Computed properties of ZnCd3Se8 (R-3)

This crystal was built from CdSe2 (Pa-3) by replacing 25% of the Cd by Zn in an ordered pattern.

We optimised the atoms and lattice with plane-wave PBEsol in VASP, keeping the symmetry. We then ran mBJ (VASP) on the result. For comparison we relaxed it with the machine-learned potential MACE-MPA-0.

Computing times, on virtual CPUs of a shared Intel Xeon server
Method | k-points | One run
PBEsol (VASP) | 4×4×4 | 1.8 min on 1 CPU
mBJ (VASP) | 4×4×4 | 2.5 min on 2 CPUs
MACE-MPA-0 | n/a | under 1 s on 1 CPU
One run is the wall time to compute the 12-atom cell from scratch, at fixed geometry with those k-points, plus any analysis of its bands, orbitals and charges, which differs between methods.

The crystal is trigonal (R-3). Its primitive cell in POSCAR format:
ZnCd3Se8
1.0
6.514 0.0496 0.0496
0.0496 6.514 -0.0496
0.0496 -0.0496 6.514
Se Zn Cd
8 1 3
Direct
0.1066 0.8934 0.3934
0.8776 0.4084 0.1006
0.3994 0.1224 0.9084
0.5916 0.6006 0.6224
0.8934 0.1066 0.6066
0.1224 0.5916 0.8994
0.6006 0.8776 0.0916
0.4084 0.3994 0.3776
0.5 0.5 0
0.5 0 0.5
0 0.5 0.5
0 0 0

Zn has 6 Se at 2.62 Å; Cd has 6 Se at 2.76 to 2.83 Å.

Property | PBEsol | mBJ | MACE-MPA-0
Band gap (eV) | 0.51 | 1.49 | n/a
Formation energy (eV/atom) | −0.323 | n/a | −0.351
Volume per atom (Å³) | 23.03 | n/a | 24.76
Bulk modulus (GPa) | 61 | n/a | 51
Harmonic-mean electron mass (m_e) | 0.263 | n/a | n/a
Harmonic-mean hole mass (m_e) | 0.37 | n/a | n/a
Shear modulus (GPa) | 22 | n/a | 18
Debye temperature from elasticity (K) | 220 | n/a | 201

In PBEsol the gap is indirect; the valence edge is mainly Se p; the conduction edge is mainly Se p, Cd s and Se s.

At 0 K, PBEsol finds no imaginary vibration at the zone centre.